Relaxed structures: MgVCo2

Films of MgVCo2 with (110) faces were cut to different thicknesses. Each has the bulk's composition, and bare surfaces. Indices refer to the conventional cell of the ordered crystal (P4/mmm). The in-plane lattice was held at the bulk's, and all atoms relaxed.

The (110) surface of MgVCo2 (P4/mmm), 4.0 Å film, spin-polarized, relaxed in r2SCAN (doubtful):
8
Lattice="6.1771 0 0 0 4.0911 0 0 0 15.0178" pbc="T T F"
Mg 0 2.046 6.259
V 3.089 2.046 6.362
Co 1.803 0 6.761
Co 4.374 0 6.761
Co 1.803 2.046 8.257
Co 4.374 2.046 8.257
V 3.089 0 8.655
Mg 0 0 8.759

The (110) surface of MgVCo2 (P4/mmm), 4.0 Å film, spin-polarized, relaxed in PBEsol:
8
Lattice="6.1533 0 0 0 4.0357 0 0 0 15.0178" pbc="T T F"
Mg 0 2.018 6.291
V 3.077 2.018 6.483
Co 1.814 0 6.714
Co 4.34 0 6.714
Co 1.814 2.018 8.304
Co 4.34 2.018 8.304
V 3.077 0 8.535
Mg 0 0 8.727

The (110) surface of MgVCo2 (P4/mmm), 6.1 Å film, spin-polarized, relaxed in r2SCAN (doubtful):
12
Lattice="6.1771 0 0 0 4.0911 0 0 0 17.0357" pbc="T T F"
Mg 0 2.046 6.214
V 3.089 2.046 6.512
Co 1.809 0 6.608
Co 4.368 0 6.608
Mg 0 0 8.518
V 3.089 0 8.518
Co 1.749 2.046 8.518
Co 4.428 2.046 8.518
Co 1.809 0 10.428
Co 4.368 0 10.428
V 3.089 2.046 10.523
Mg 0 2.046 10.821

The (110) surface of MgVCo2 (P4/mmm), 6.1 Å film, spin-polarized, relaxed in PBEsol:
12
Lattice="6.1533 0 0 0 4.0357 0 0 0 17.0357" pbc="T T F"
Mg 0 2.018 6.19
V 3.077 2.018 6.555
Co 1.813 0 6.659
Co 4.34 0 6.659
Mg 0 0 8.518
V 3.077 0 8.518
Co 1.754 2.018 8.518
Co 4.399 2.018 8.518
Co 1.813 0 10.377
Co 4.34 0 10.377
V 3.077 2.018 10.481
Mg 0 2.018 10.846

The (110) surface of MgVCo2 (P4/mmm), 8.1 Å film, spin-polarized, relaxed in r2SCAN (doubtful):
16
Lattice="6.1771 0 0 0 4.0911 0 0 0 19.0535" pbc="T T F"
Mg 0 2.046 6.208
V 3.089 2.046 6.496
Co 1.779 0 6.6
Co 4.398 0 6.6
Mg 0 0 8.481
V 3.089 0 8.512
Co 1.754 2.046 8.499
Co 4.423 2.046 8.499
V 3.089 2.046 10.541
Co 1.754 0 10.555
Co 4.423 0 10.555
Mg 0 2.046 10.572
Co 1.779 2.046 12.453
Co 4.398 2.046 12.453
V 3.089 0 12.557
Mg 0 0 12.845

The (110) surface of MgVCo2 (P4/mmm), 8.1 Å film, spin-polarized, relaxed in PBEsol:
16
Lattice="6.1533 0 0 0 4.0357 0 0 0 19.0535" pbc="T T F"
Mg 0 2.018 6.195
V 3.077 2.018 6.518
Co 1.822 0 6.672
Co 4.331 0 6.672
Mg 0 0 8.491
V 3.077 0 8.522
Co 1.775 2.018 8.482
Co 4.379 2.018 8.482
V 3.077 2.018 10.532
Co 1.775 0 10.572
Co 4.379 0 10.572
Mg 0 2.018 10.562
Co 1.822 2.018 12.382
Co 4.331 2.018 12.382
V 3.077 0 12.536
Mg 0 0 12.859
